Relaxed structures: SbO2

Films of SbO2 were cut with (001), (100) or (110) faces. Each has the bulk's composition, and bare surfaces. The in-plane lattice was held at the bulk's, and all atoms relaxed.

SbO2 (C2/c), relaxed in LDA (SIESTA):
{"group": "C2/c", "cell": {"a": 12.019, "b": 4.894, "c": 5.333, "beta": 107.17}, "sites": [["O", "8f", 0.0928, 0.4095, 0.4717], ["O", "8f", 0.1829, 0.071, 0.1472], ["Sb", "4d", 0.25, 0.25, 0.5], ["Sb", "4e", 0, 0.2639, 0.75]]}

The (001) surface of SbO2 (C2/c), 11.7 Å film, relaxed in PBEsol (VASP):
27
Lattice="4.8743 0 0 -2.4372 6.0242 0 0 0 24.2686" pbc="T T F"
O 2.058 3.036 6.673
Sb 1.16 5.044 6.696
O 0.044 0.572 6.882
O 2.359 0.128 8.041
Sb 1.233 1.827 7.989
O 0.296 3.712 8.229
O 2.648 2.477 9.344
Sb -1.005 4.736 9.392
O 0.301 1.03 9.582
O 0.425 5.65 10.584
Sb 3.642 1.507 10.758
O -0.431 3.369 11.007
O 2.184 1.994 12.046
Sb 1.032 4.285 12.134
O 4.621 0.553 12.223
O -0.431 5.202 13.262
Sb 1.205 1.039 13.51
O 0.425 2.92 13.684
O 2.739 1.516 14.687
O 0.211 0.069 14.925
Sb -1.005 3.835 14.877
O 0.296 4.858 16.04
O -0.078 2.418 16.227
Sb 3.67 0.719 16.279
O 2.481 1.975 17.387
Sb 1.16 3.526 17.572
O 2.058 5.535 17.596

The (001) surface of SbO2 (C2/c), 11.7 Å film, relaxed in LDA (SIESTA):
27
Lattice="4.8934 0 0 -2.4467 6.0093 0 0 0 24.2686" pbc="T T F"
O 2.126 3.161 6.699
Sb 1.155 5.128 6.687
O 0.102 0.647 6.821
Sb 1.235 1.914 7.975
O 2.42 0.242 8.105
O 0.233 3.76 8.175
O 2.625 2.6 9.382
Sb -1.073 4.772 9.401
O 0.321 1.057 9.583
O 0.441 5.648 10.575
Sb 3.641 1.531 10.75
O -0.456 3.397 11.01
O 2.176 2.026 12.059
Sb 1.087 4.275 12.134
O 4.623 0.515 12.209
O -0.456 5.153 13.259
Sb 1.194 1.009 13.519
O 0.441 2.901 13.694
O 2.768 1.483 14.686
Sb -1.073 3.777 14.868
O -2.268 5.95 14.887
O 0.233 4.789 16.094
O -0.026 2.299 16.164
Sb 3.682 0.626 16.294
O 2.548 1.894 17.448
Sb 1.155 3.422 17.581
O 2.126 5.389 17.57

The (100) surface of SbO2 (C2/c), 8.7 Å film, relaxed in r2SCAN (VASP):
18
Lattice="4.8652 0 0 0 5.3968 0 0 0 20.9957" pbc="T T F"
O 4.361 1.481 6.454
O 0.504 4.18 6.454
Sb 0.886 0.496 7.424
Sb 3.979 3.195 7.424
O 0.384 2.265 8.677
O 4.482 4.963 8.677
O 2.212 0.789 9.782
O 2.653 3.487 9.782
Sb 1.216 2.33 10.498
Sb 3.649 5.028 10.498
O 4.644 1.172 11.214
O 0.221 3.871 11.214
O 2.049 2.395 12.319
O 2.816 5.093 12.319
Sb 3.318 1.465 13.572
Sb 1.547 4.163 13.572
O 1.929 0.48 14.541
O 2.937 3.178 14.541

The (100) surface of SbO2 (C2/c), 8.7 Å film, relaxed in LDA (SIESTA):
18
Lattice="4.8934 0 0 0 5.3341 0 0 0 20.9957" pbc="T T F"
O 4.333 1.422 6.454
O 0.56 4.089 6.454
Sb 0.948 0.508 7.415
Sb 3.946 3.175 7.415
O 0.372 2.226 8.676
O 4.521 4.893 8.676
O 2.139 0.695 9.716
O 2.755 3.363 9.716
Sb 1.223 2.303 10.498
Sb 3.67 4.97 10.498
O 4.585 1.243 11.28
O 0.308 3.91 11.28
O 2.074 2.379 12.32
O 2.819 5.046 12.32
Sb 3.394 1.43 13.58
Sb 1.499 4.097 13.58
O 1.886 0.516 14.542
O 3.007 3.183 14.542

The (110) surface of SbO2 (C2/c), 10.1 Å film, relaxed in r2SCAN (VASP):
27
Lattice="5.3968 0.0231 0 -1.5261 6.3396 0 0 0 23.1855" pbc="T T F"
O 0.985 4.177 5.946
Sb 1.894 5.149 7.202
O 3.599 6.026 7.637
O 2.378 0.075 8.225
Sb 4.074 2.468 8.38
O 2.282 3.722 8.565
O -0.385 4.054 9.234
Sb -0.752 6.051 9.331
O 0.439 1.704 9.379
O 3.19 2.037 10.16
Sb 1.357 3.267 10.313
O 3.047 5.78 10.461
O 0.357 5.986 10.967
Sb 3.478 0.628 11.593
O -0.325 1.587 12.218
O 2.382 1.817 12.724
Sb 4.072 4.33 12.872
O 2.239 5.559 13.025
O -0.406 5.869 13.807
Sb 0.785 1.522 13.855
O 0.417 3.519 13.952
O 3.147 3.874 14.621
Sb 1.355 5.128 14.806
O 4.577 1.182 14.961
O 1.83 1.57 15.549
Sb 3.535 2.448 15.983
O 4.444 3.419 17.24
